Relaxed structures: Co4NiAl5

Films of Co4NiAl5 were cut with (110) or (101) faces. Each has the bulk's composition, and bare surfaces. Indices refer to the conventional cell of the ordered crystal (P4/mmm). On the cubic axes of the simpler crystal in which Co and Ni aren't told apart, (110) is of the type {110} and (101) is of the type {510}. The in-plane lattice was held at the bulk's, and all atoms relaxed.

Co4NiAl5 (P4/mmm), relaxed in PBEsol:
{"group": "P4/mmm", "cell": {"a": 2.811, "c": 14.366}, "sites": [["Al", "1d", 0.5, 0.5, 0.5], ["Al", "2h", 0.5, 0.5, 0.1026], ["Al", "2h", 0.5, 0.5, 0.3016], ["Co", "2g", 0, 0, 0.2024], ["Co", "2g", 0, 0, 0.4012], ["Ni", "1a", 0, 0, 0]]}

The (110) surface of Co4NiAl5 (P4/mmm), 8.0 Å film, relaxed in PBEsol:
40
Lattice="14.366 0 0 0 3.9759 0 0 0 18.9638" pbc="T T F"
Al 1.474 0 6.365
Al 4.317 0 6.397
Al 7.183 0 6.409
Al 10.049 0 6.397
Al 12.892 0 6.365
Ni 0 1.988 6.579
Co 2.87 1.988 6.571
Co 5.746 1.988 6.583
Co 8.62 1.988 6.583
Co 11.496 1.988 6.571
Ni 0 0 8.5
Co 2.868 0 8.501
Co 5.745 0 8.5
Co 8.621 0 8.5
Co 11.498 0 8.501
Al 1.48 1.988 8.474
Al 4.315 1.988 8.486
Al 7.183 1.988 8.489
Al 10.051 1.988 8.486
Al 12.886 1.988 8.474
Al 1.48 0 10.489
Al 4.315 0 10.478
Al 7.183 0 10.474
Al 10.051 0 10.478
Al 12.886 0 10.489
Ni 0 1.988 10.464
Co 2.868 1.988 10.463
Co 5.745 1.988 10.464
Co 8.621 1.988 10.464
Co 11.498 1.988 10.463
Ni 0 0 12.385
Co 2.87 0 12.393
Co 5.746 0 12.381
Co 8.62 0 12.381
Co 11.496 0 12.393
Al 1.474 1.988 12.599
Al 4.317 1.988 12.567
Al 7.183 1.988 12.555
Al 10.049 1.988 12.567
Al 12.892 1.988 12.599

The (101) surface of Co4NiAl5 (P4/mmm), 11.0 Å film, spin-polarized, relaxed in PBEsol:
40
Lattice="14.6385 0 0 0 2.8114 0 0 0 23.4906" pbc="T T F"
Co 8.767 0 6.546
Al 1.068 1.406 6.498
Co 11.163 0 7.019
Al 4.02 1.406 7.107
Ni 14.079 0 7.546
Al 6.959 1.406 7.486
Co 2.329 0 8.032
Al 9.641 1.406 8.252
Co 5.214 0 8.606
Al 12.369 1.406 8.602
Al 0.62 1.406 9.192
Co 7.935 0 9.301
Al 3.465 1.406 9.762
Co 10.768 0 9.89
Ni 13.535 0 10.313
Al 6.26 1.406 10.347
Co 1.751 0 10.84
Al 9.061 1.406 10.968
Co 4.579 0 11.435
Al 11.866 1.406 11.514
Al 0.073 1.406 11.976
Co 7.36 0 12.055
Al 2.878 1.406 12.523
Co 10.188 0 12.65
Al 5.679 1.406 13.144
Ni 13.043 0 13.177
Co 1.171 0 13.6
Al 8.474 1.406 13.729
Co 4.004 0 14.19
Al 11.319 1.406 14.298
Co 6.725 0 14.884
Al 14.209 1.406 14.888
Al 2.298 1.406 15.239
Co 9.61 0 15.459
Ni 12.499 0 15.945
Al 4.98 1.406 16.005
Al 7.919 1.406 16.384
Co 0.776 0 16.472
Co 3.172 0 16.944
Al 10.871 1.406 16.993
